Relaxed structures: KNaLi6Pb2O8

One point defect at a time was put into KNaLi6Pb2O8: Pb-on-Li antisite (site 6 of 6); Pb vacancy (site 1 of 2); Na interstitial. The perfect cell has 36 atoms. Its lattice was held, and the atoms relaxed.

A neutral Pb-on-Li antisite (site 6 of 6) in KNaLi6Pb2O8 (P1), 36-atom cell, relaxed in r2SCAN:
36
Lattice="-3.8118 1.8614 6.1479 1.942 -3.9461 6.2161 6.1953 5.8669 -0.0812" pbc="T T T"
Li 0.539 0.867 0.611
Pb 5.306 3.57 1.763
O 0.097 1.659 2.282
O 3.294 2.869 2.572
Li 0.539 -0.118 2.738
Li 1.722 1.969 3.255
O 5.271 4.821 3.473
O 2.094 0.193 3.728
Pb 3.258 4.233 4.266
K -1.418 1.308 4.576
K 4.559 1.413 4.575
O 1.824 2.689 4.986
O 1.213 -2.892 5.237
Li 6.003 4.308 5.21
Pb 0.223 4.324 5.272
Li 1.623 0.913 5.502
O -1.769 3.64 6.028
O 4.333 3.725 6.014
O 0.009 0.201 6.333
O 5.929 0.625 6.629
Li 2.805 2.723 6.679
Li -1.685 -0.508 7.136
O 2.78 0.77 7.145
O 3.071 6.652 7.053
Li 4.273 -0.325 7.285
Na 5.573 2.603 7.671
Pb 1.187 -0.517 7.883
Na -0.395 2.337 7.868
O 2.24 3.536 8.33
O -0.851 -1.171 8.822
Li 2.66 1.746 8.799
Li 3.737 3.837 9.48
O 1.077 0.853 9.571
O 4.095 2.04 10.06
Pb -1.066 0.19 10.485
Li 3.709 2.994 11.772

A neutral Pb-on-Li antisite (site 6 of 6) in KNaLi6Pb2O8 (P1), 36-atom cell, relaxed in PBEsol:
36
Lattice="-3.8127 1.8623 6.1517 1.9413 -3.9399 6.2168 6.2041 5.8699 -0.0768" pbc="T T T"
Li 0.544 0.876 0.611
Pb 5.306 3.572 1.771
O 0.108 1.659 2.289
O 3.299 2.873 2.578
Li 0.544 -0.124 2.742
Li 1.724 1.98 3.266
O 5.269 4.842 3.477
O 2.092 0.197 3.746
Pb 3.266 4.243 4.279
K -1.401 1.314 4.578
K 4.56 1.425 4.576
O 1.829 2.696 5.005
O 1.23 -2.88 5.233
Li 6.018 4.316 5.213
Pb 0.236 4.345 5.252
Li 1.624 0.912 5.516
O -1.762 3.653 6.026
O 4.352 3.718 6.023
O 0 0.201 6.331
O 5.928 0.617 6.607
Li 2.81 2.736 6.689
Li -1.694 -0.51 7.138
O 3.076 6.66 7.063
O 2.778 0.773 7.154
Li 4.267 -0.336 7.279
Na 5.583 2.59 7.682
Pb 1.181 -0.514 7.889
Na -0.381 2.339 7.87
O 2.248 3.538 8.344
O -0.846 -1.176 8.828
Li 2.66 1.748 8.806
Li 3.741 3.852 9.49
O 1.045 0.882 9.563
O 4.082 2.05 10.074
Pb -1.05 0.196 10.484
Li 3.724 2.999 11.779

A neutral Pb vacancy (site 1 of 2) in KNaLi6Pb2O8 (P1), 36-atom cell, spin-polarized, relaxed in r2SCAN:
35
Lattice="-3.8118 1.8614 6.1479 1.942 -3.9461 6.2161 6.1953 5.8669 -0.0812" pbc="T T T"
Li 0.559 0.902 0.54
Pb 5.23 3.481 1.733
O 0.146 1.685 2.215
O 3.224 2.904 2.612
Li 0.5 -0.175 2.692
Li 1.614 2.199 3.317
O 5.164 4.844 3.406
O 1.964 0.326 3.746
Pb 3.214 4.252 4.32
K -1.373 1.553 4.53
K 4.441 1.175 4.586
O 1.612 3.04 5.113
Li -0.127 -1.445 5.225
O 7.329 2.897 5.243
Li 0.042 4.265 5.179
Li 1.595 1.025 5.547
O 4.378 3.691 6.001
O -1.547 3.574 6.237
O 0.037 0.232 6.371
O 6.002 0.211 6.358
Li 2.76 2.786 6.737
O 3.008 6.588 7.046
Li -1.671 -0.462 7.097
Li 4.296 -0.439 7.119
O 2.846 0.831 7.124
Na 5.521 2.371 7.663
Pb 1.245 -0.428 7.936
Na -0.446 2.263 7.913
O 2.267 3.554 8.43
O -0.847 -1.223 8.705
Li 2.723 1.735 8.92
Li 3.781 3.993 9.556
O 1.199 0.725 9.662
O 4.288 2.105 9.979
Li 3.764 2.797 11.704

A neutral Pb vacancy (site 1 of 2) in KNaLi6Pb2O8 (P1), 36-atom cell, spin-polarized, relaxed in PBEsol:
35
Lattice="-3.8127 1.8623 6.1517 1.9413 -3.9399 6.2168 6.2041 5.8699 -0.0768" pbc="T T T"
Li 0.48 0.841 0.445
Pb 5.233 3.478 1.768
O 0.428 1.74 2.104
Li 0.488 -0.156 2.671
O 3.267 2.887 2.689
Li 1.643 2.264 3.428
O 5.168 4.909 3.394
O 1.85 0.4 3.778
Pb 3.231 4.297 4.337
K -1.379 1.571 4.521
K 4.426 1.132 4.571
Li -0.066 -1.461 5.196
O 7.33 2.889 5.224
O 1.613 3.097 5.188
Li 0.048 4.29 5.252
Li 1.55 1.072 5.575
O 4.396 3.644 5.952
O -1.707 3.58 6.225
O 5.957 0.176 6.404
O -0.015 0.263 6.375
Li 2.764 2.811 6.755
Li -1.679 -0.572 7.111
O 3.015 6.565 7.054
Li 4.231 -0.51 7.188
O 2.799 0.829 7.153
Na 5.53 2.363 7.576
Na -0.748 2.237 7.864
Pb 1.194 -0.414 7.979
O 2.402 3.617 8.448
O -0.626 -1.395 8.568
Li 2.757 1.792 8.944
Li 3.94 4.093 9.546
O 1.358 0.717 9.724
O 4.298 2.142 10.011
Li 3.695 2.821 11.702

A neutral Na interstitial in KNaLi6Pb2O8 (P1), 36-atom cell, relaxed in r2SCAN:
37
Lattice="-3.8118 1.8614 6.1479 1.942 -3.9461 6.2161 6.1953 5.8669 -0.0812" pbc="T T T"
Li 0.561 0.914 0.522
Pb 5.307 3.59 1.7
O 0.104 1.694 2.184
O 3.308 2.88 2.583
Li 0.408 -0.033 2.81
Li 1.694 2.042 3.275
O 5.186 4.872 3.385
O 1.979 0.227 3.805
Pb 3.184 4.258 4.241
K -1.361 1.385 4.504
K 4.721 1.4 4.474
Li 0.098 4.364 5.021
O 1.61 3.016 5.061
O 1.3 -2.883 5.19
Li -0.107 -1.539 5.166
Li 1.654 1.004 5.474
O 4.425 3.699 5.881
O -1.5 3.526 6.074
O 6.069 0.16 6.282
O 0.037 0.361 6.374
Li 2.997 2.746 6.62
Na 0.526 2.839 7.008
Li 4.512 5.22 6.983
O 3.074 6.658 7.019
Li 4.372 -0.521 7.098
O 2.884 0.807 7.052
Na 5.697 2.575 7.645
Pb 1.248 -0.407 7.912
Na -1.241 1.606 7.867
O 2.373 3.6 8.227
O -0.8 -0.992 8.783
Li 2.791 1.774 8.806
Li 3.854 3.974 9.444
O 1.219 0.916 9.565
O 4.302 2.137 9.91
Pb -0.85 0.287 10.619
Li 3.776 2.919 11.635

A neutral Na interstitial in KNaLi6Pb2O8 (P1), 36-atom cell, relaxed in PBEsol:
37
Lattice="-3.8127 1.8623 6.1517 1.9413 -3.9399 6.2168 6.2041 5.8699 -0.0768" pbc="T T T"
Li 0.574 0.922 0.537
Pb 5.314 3.605 1.702
O 0.128 1.687 2.209
O 3.316 2.874 2.575
Li 0.418 -0.039 2.823
Li 1.707 2.045 3.286
O 5.194 4.885 3.398
O 2.002 0.211 3.83
Pb 3.189 4.261 4.246
K -1.363 1.382 4.509
K 4.73 1.416 4.46
Li 0.117 4.393 5.011
O 1.601 3.011 5.064
O 1.332 -2.854 5.189
Li -0.103 -1.529 5.175
Li 1.651 1.003 5.49
O 4.444 3.676 5.885
O -1.511 3.568 6.043
O 6.066 0.2 6.282
O 0.028 0.342 6.363
Li 2.992 2.754 6.616
Na 0.507 2.876 7.017
Li 4.502 5.201 6.977
O 3.092 6.674 7.024
Li 4.372 -0.489 7.101
O 2.88 0.814 7.062
Na 5.679 2.545 7.648
Pb 1.251 -0.415 7.913
Na -1.217 1.537 7.908
O 2.385 3.607 8.23
O -0.805 -0.98 8.79
Li 2.785 1.779 8.81
Li 3.855 3.988 9.445
O 1.181 0.936 9.568
O 4.291 2.155 9.917
Pb -0.835 0.286 10.615
Li 3.793 2.934 11.644
